Relaxed structures: TiTaSi2

In TiTaSi2, every Ti atom was replaced by Zr or Nb. Each began in the structure of TiTaSi2, and the atoms and the lattice relaxed within its symmetry.

TiTaSi2 (P-6m2), relaxed in PBE (VASP):
{"group": "P-6m2", "cell": {"a": 2.943, "c": 8.299}, "sites": [["Si", "2h", "1/3", "2/3", 0.2458], ["Ta", "1f", "2/3", "1/3", 0.5], ["Ti", "1e", "2/3", "1/3", 0]]}

ZrTaSi2 (Amm2), held on the lattice of TiTaSi2, relaxed in PBE (VASP):
{"group": "Amm2", "cell": {"a": 8.295, "b": 2.949, "c": 5.093}, "sites": [["Si", "4c", 0.2573, 0, 0.6338], ["Ta", "2b", 0.5, 0, 0.9676], ["Zr", "2a", 0, 0, 0.9678]]}
